Crystal record: Ba3Sb2Si2 (Immm)

Ba3Sb2Si2 was built from Ba3Ge2Si2 (Immm) by replacing Ge by Sb.

We optimised the atoms and lattice with plane-wave r2SCAN in VASP, keeping the symmetry. For comparison we relaxed it with PBEsol (GPAW) and the machine-learned potential PET-OMat-S.

Computing times, on virtual CPUs of a shared Intel Xeon server
Method | k-points | One run
r2SCAN (VASP) | 10×10×10 | not given
PBEsol (GPAW) | 10×10×10 | 12 min on 8 CPUs
PET-OMat-S | n/a | under 1 s on 1 CPU
One run is the wall time to compute the 7-atom cell from scratch, at fixed geometry with those k-points, plus any analysis of its bands, orbitals and charges, which differs between methods.

A machine-learned potential finds that this structure, once disturbed, distorts and gains at least 33 meV per atom. The density of states is a broadened average over interpolated bands, and can be 20% or more from the value at the Fermi level itself.

Formation energy (eV/atom): r2SCAN gives −0.696, PBEsol gives −0.609, PET-OMat-S gives −0.555
Volume per atom (Å³): r2SCAN gives 34.60, PBEsol gives 32.95, PET-OMat-S gives 34.84
Density of states at E_F (states/eV per atom): r2SCAN gives 0.54, PBEsol gives 0.67

It has no band gap in r2SCAN.

At 0 K, PET-OMat-S finds it unstable, with imaginary vibration at the zone centre (down to 105i cm⁻¹).

The crystal is orthorhombic (Immm). Its primitive cell in extended XYZ format, in Å:
7
Lattice="-4.981 0 0 0 5.0209 0 2.4905 -2.5105 -9.6834" pbc="T T T"
Si -2.49 2.51 -1.233
Si 0 0 -8.45
Sb 0 2.51 -2.577
Sb -2.49 0 -7.106
Ba 0 0 0
Ba 0 2.51 -6.23
Ba -2.49 0 -3.453